Tetragonal Cs2AuBiBr6 from first principles

The starting structure is that of CsPbBr3 (Pm-3m), with Pb replaced by equal parts of Au and Bi in one ordered arrangement.

Method
Structure relaxed by PBEsol in the program GPAW. Relaxed separately: the machine-learned potential SevenNet-l3i5.

Computing times, on virtual CPUs of a shared server
Method | k-points | One run
PBEsol (GPAW) | 6×6×3 | 2.7 min on 2 CPUs
r2SCAN (VASP) | 6×6×3 | not given
SevenNet-l3i5 | n/a | under 1 s on 1 CPU
One run is the wall time to compute the 10-atom cell from scratch, at fixed geometry with those k-points, plus any analysis of its bands, orbitals and charges, which differs between methods.

A machine-learned potential finds that this structure, once disturbed, distorts and gains at least 65 meV per atom. The density of states is a broadened average over interpolated bands, and can be 20% or more from the value at the Fermi level itself. The formation energy's elemental references include the Br2 molecule. The k-mesh alone can make changes of about 3% in the density of states, so its trend here is hardly resolved.

Structure
data_Cs2AuBiBr6
_symmetry_space_group_name_H-M 'P4/mmm'
_symmetry_Int_Tables_number 123
_cell_length_a 5.587
_cell_length_b 5.587
_cell_length_c 11.469
_cell_angle_alpha 90
_cell_angle_beta 90
_cell_angle_gamma 90
loop_
_atom_site_label
_atom_site_fract_x
_atom_site_fract_y
_atom_site_fract_z
Br1 0 0.5 0
Br2 0.5 0.5 0.2518
Br3 0 0.5 0.5
Cs1 0 0 0.2106
Au1 0.5 0.5 0
Bi1 0.5 0.5 0.5

Properties
Property | PBEsol | SevenNet-l3i5
Formation energy (eV/atom) | −1.135 | −1.095
Volume per atom (Å³) | 35.79 | 38.46
Bulk modulus (GPa) | n/a | 19
Density of states at E_F (states/eV per atom) | 0.15 | n/a
Shear modulus (GPa) | n/a | 7

It has no band gap in PBEsol, and the states at the Fermi level are mainly Br p, Au d and Bi p. With 7×7×4 k-points in place of 6×6×3, PBEsol gives a density of states at E_F of 0.20 states/eV per atom.

Stability
At 0 K, local-orbital WC in the program SIESTA finds a vibration that is very soft or unstable.